Relaxed structures: FeCoNi

Hydrostatic pressure was applied to FeCoNi. The atoms and the lattice relaxed at each pressure.

FeCoNi (I4mm), at 4 GPa, spin-polarized, relaxed in PBE (VASP):
{"group": "I4mm", "cell": {"a": 2.473, "c": 10.751}, "sites": [["Co", "2a", 0, 0, 0.0024], ["Fe", "2a", 0, 0, 0.333], ["Ni", "2a", 0, 0, 0.6646]]}

FeCoNi (I4mm), at 8 GPa, spin-polarized, relaxed in PBE (VASP):
{"group": "I4mm", "cell": {"a": 2.459, "c": 10.678}, "sites": [["Co", "2a", 0, 0, 0.0022], ["Fe", "2a", 0, 0, 0.333], ["Ni", "2a", 0, 0, 0.6647]]}

FeCoNi (I4mm), at 12 GPa, spin-polarized, relaxed in PBE (VASP):
{"group": "I4mm", "cell": {"a": 2.445, "c": 10.608}, "sites": [["Co", "2a", 0, 0, 0.002], ["Fe", "2a", 0, 0, 0.3331], ["Ni", "2a", 0, 0, 0.6648]]}

FeCoNi (I4mm), at 16 GPa, spin-polarized, relaxed in PBE (VASP):
{"group": "I4mm", "cell": {"a": 2.433, "c": 10.542}, "sites": [["Co", "2a", 0, 0, 0.0019], ["Fe", "2a", 0, 0, 0.3332], ["Ni", "2a", 0, 0, 0.6649]]}
